Computed properties of Au2WS4 (C2/m)

This crystal was derived from Au2WS4 (P-42m; itself made from Cu2WS4 by substitution) by rearranging the W and Au atoms into a pattern of space group C2.

Method
We optimised the atoms and lattice with plane-wave rev-vdW-DF2 in VASP, keeping the symmetry.

Computing times, on virtual CPUs of a shared server
Method | k-points | One run
rev-vdW-DF2 (VASP) | 5×5×5 | 2.6 min on 8 CPUs
One run is the wall time to compute the 14-atom cell from scratch, at fixed geometry with those k-points, plus any analysis of its bands, orbitals and charges, which differs between methods.

An atom moved by 1.4 Å as the cell relaxed, so its bonds may not be those that it was built with. The cell's proportions changed by 25% as it relaxed. The density of states is a broadened average over interpolated bands, and can be 20% or more from the value at the Fermi level itself. The formation energy's elemental references include the S8 molecule.

Structure
The crystal is monoclinic (C2/m). Its primitive cell in POSCAR format:
Au2WS4
1.0
4.4761 4.944 4.4761
4.5899 4.5503 -4.1033
-3.9895 4.1567 -3.9895
S W Au
8 2 4
Direct
0.898 0.6496 0.6503
0.3333 0.779 0.0856
0.4524 0.6496 0.7001
0.8877 0.779 0.1354
0.4205 0.2143 0.1675
0.787 0.2143 0.6234
0.3652 0.2143 0.6183
0.9987 0.2143 0.1623
0.0107 0.9787 0.0107
0.7751 0.4499 0.7751
0.5401 0.9198 0.5401
0.2456 0.5088 0.2456
0.0857 0.2143 0.6438
0.6999 0.2143 0.1419

Properties
Formation energy (eV/atom): rev-vdW-DF2 gives −0.165
Volume per atom (Å³): rev-vdW-DF2 gives 23.80
Density of states within 0.4 eV of E_F (states/eV per atom): rev-vdW-DF2 gives 0.32

It has no band gap in rev-vdW-DF2, and the states at the Fermi level are mainly S p and Au d.

Stability
In rev-vdW-DF2 another ordering, of space group P-42m, lies 92 meV/atom lower.